Relaxed structures: Ta5NbMo6

One point defect at a time was put into Ta5NbMo6: Nb-on-Ta antisite (site 1 of 3); Nb-on-Ta antisite (site 2 of 3); B interstitial. The perfect cell has 24 atoms. Its lattice was held, and the atoms relaxed.

A neutral Nb-on-Ta antisite (site 1 of 3) in Ta5NbMo6 (Immm), 24-atom cell, relaxed in r2SCAN:
{"group": "C2/m", "cell": {"a": 7.884, "b": 13.624, "c": 7.884, "beta": 109.42}, "sites": [["Mo", "4i", 0.1246, 0, 0.3747], ["Mo", "4i", 0.1252, 0.5, 0.8755], ["Mo", "8j", 0.125, 0.1663, 0.8751], ["Mo", "8j", 0.1252, 0.3335, 0.3748], ["Nb", "2a", 0, 0, 0], ["Nb", "4i", 0.2494, 0.5, 0.2506], ["Ta", "2d", 0, 0.5, 0.5], ["Ta", "4g", 0, 0.3325, 0], ["Ta", "4h", 0, 0.1673, 0.5], ["Ta", "8j", 0.2493, 0.333, 0.7494]]}

A neutral Nb-on-Ta antisite (site 1 of 3) in Ta5NbMo6 (Immm), 24-atom cell, relaxed in PBEsol:
{"group": "C2/m", "cell": {"a": 7.83, "b": 13.543, "c": 7.83, "beta": 109.46}, "sites": [["Mo", "4i", 0.1246, 0, 0.3747], ["Mo", "4i", 0.1252, 0.5, 0.8755], ["Mo", "8j", 0.125, 0.1663, 0.8751], ["Mo", "8j", 0.1252, 0.3335, 0.3748], ["Nb", "2a", 0, 0, 0], ["Nb", "4i", 0.2495, 0.5, 0.2505], ["Ta", "2d", 0, 0.5, 0.5], ["Ta", "4g", 0, 0.3326, 0], ["Ta", "4h", 0, 0.1672, 0.5], ["Ta", "8j", 0.2495, 0.3331, 0.7496]]}

A neutral Nb-on-Ta antisite (site 2 of 3) in Ta5NbMo6 (Immm), 24-atom cell, relaxed in r2SCAN:
24
Lattice="-2.2774 -3.2174 -6.8121 2.2774 3.2174 -6.8121 4.5547 -6.4348 0" pbc="T T T"
Mo 4.555 -4.824 -11.356
Mo 0 -1.611 -11.356
Ta 2.277 -3.217 -11.342
Mo 2.274 -4.829 -9.08
Ta 0 -3.209 -9.081
Ta 4.555 -3.226 -9.081
Mo 2.28 -1.606 -9.08
Ta 0 0 -9.094
Nb 2.282 -6.434 -6.807
Mo 0 -4.831 -6.815
Mo 4.555 -4.829 -6.812
Ta 2.277 -3.217 -6.812
Mo 0 -1.606 -6.812
Mo 4.554 -1.604 -6.815
Nb 2.272 -0.001 -6.807
Mo 2.277 -4.826 -4.541
Ta -0.005 -3.218 -4.549
Ta 4.56 -3.217 -4.549
Mo 2.278 -1.609 -4.541
Ta 0 0 -4.529
Mo 4.551 -4.823 -2.268
Nb 2.277 -3.217 -2.281
Mo 0.003 -1.612 -2.268
Ta 0 0 -0.002

A neutral Nb-on-Ta antisite (site 2 of 3) in Ta5NbMo6 (Immm), 24-atom cell, relaxed in PBEsol:
24
Lattice="-2.2608 -3.1963 -6.7715 2.2608 3.1963 -6.7715 4.5216 -6.3926 0" pbc="T T T"
Mo 4.521 -4.793 -11.289
Ta 2.261 -3.196 -11.276
Mo 0 -1.6 -11.289
Mo 2.258 -4.797 -9.026
Ta 0 -3.189 -9.027
Ta 4.522 -3.204 -9.027
Mo 2.264 -1.595 -9.026
Ta 0 0 -9.038
Nb 2.265 -6.392 -6.767
Mo 0.001 -4.799 -6.774
Mo 4.522 -4.797 -6.772
Ta 2.261 -3.196 -6.772
Mo 0 -1.595 -6.772
Mo 4.521 -1.593 -6.774
Nb 2.257 -0.001 -6.767
Mo 2.261 -4.794 -4.514
Ta -0.004 -3.197 -4.521
Ta 4.525 -3.196 -4.521
Mo 2.261 -1.598 -4.514
Ta 0 0 -4.504
Mo 4.518 -4.791 -2.255
Nb 2.261 -3.196 -2.266
Mo 0.003 -1.602 -2.255
Ta 0 0 -0.002

A neutral B interstitial in Ta5NbMo6 (Immm), 24-atom cell, relaxed in r2SCAN:
25
Lattice="-2.2774 -3.2174 -6.8121 2.2774 3.2174 -6.8121 4.5547 -6.4348 0" pbc="T T T"
Mo 4.636 -4.782 -11.337
Ta 2.339 -3.212 -11.32
Mo 0.109 -1.561 -11.289
Mo 2.334 -4.796 -9.109
Ta 4.615 -3.221 -9.051
Ta 0.117 -3.212 -8.995
Mo 2.324 -1.608 -9.034
Ta 0.033 0.003 -9.027
Nb 2.002 -6.43 -7.071
Mo -0.015 -4.778 -6.772
Ta -2.232 -3.192 -6.758
Ta 2.334 -3.243 -6.775
Mo 4.534 -1.659 -6.785
Mo 4.573 -4.87 -6.734
Mo 0.023 -1.558 -6.726
Nb 2.31 -0.005 -6.741
B 3.452 -6.435 -5.648
Mo 2.353 -4.877 -4.534
Ta 0.042 -3.195 -4.485
Ta 4.608 -3.239 -4.502
Mo 2.381 -1.655 -4.49
Ta 0.341 -0.006 -4.198
Ta 2.253 -3.222 -2.277
Mo 4.599 -4.823 -2.222
Mo 0.037 -1.641 -2.146

A neutral B interstitial in Ta5NbMo6 (Immm), 24-atom cell, relaxed in PBEsol:
25
Lattice="-2.2608 -3.1963 -6.7715 2.2608 3.1963 -6.7715 4.5216 -6.3926 0" pbc="T T T"
Mo 4.601 -4.753 -11.268
Ta 2.321 -3.19 -11.255
Mo 0.111 -1.549 -11.222
Mo 2.318 -4.764 -9.056
Ta 4.58 -3.201 -8.997
Mo 2.307 -1.597 -8.98
Ta 0.034 0.004 -8.971
Ta 0.111 -3.19 -8.942
Nb 1.986 -6.386 -7.028
Mo 4.541 -4.836 -6.696
Mo -0.017 -4.746 -6.731
Ta -2.218 -3.171 -6.717
Ta 2.313 -3.221 -6.735
Mo 4.499 -1.648 -6.744
Mo 0.025 -1.55 -6.686
Nb 2.294 -0.006 -6.701
B 3.426 -6.393 -5.615
Mo 2.334 -4.843 -4.506
Ta 0.045 -3.174 -4.457
Ta 4.576 -3.218 -4.476
Mo 2.367 -1.644 -4.464
Ta 0.34 -0.008 -4.174
Ta 2.241 -3.202 -2.261
Mo 4.566 -4.792 -2.208
Mo 0.036 -1.631 -2.131
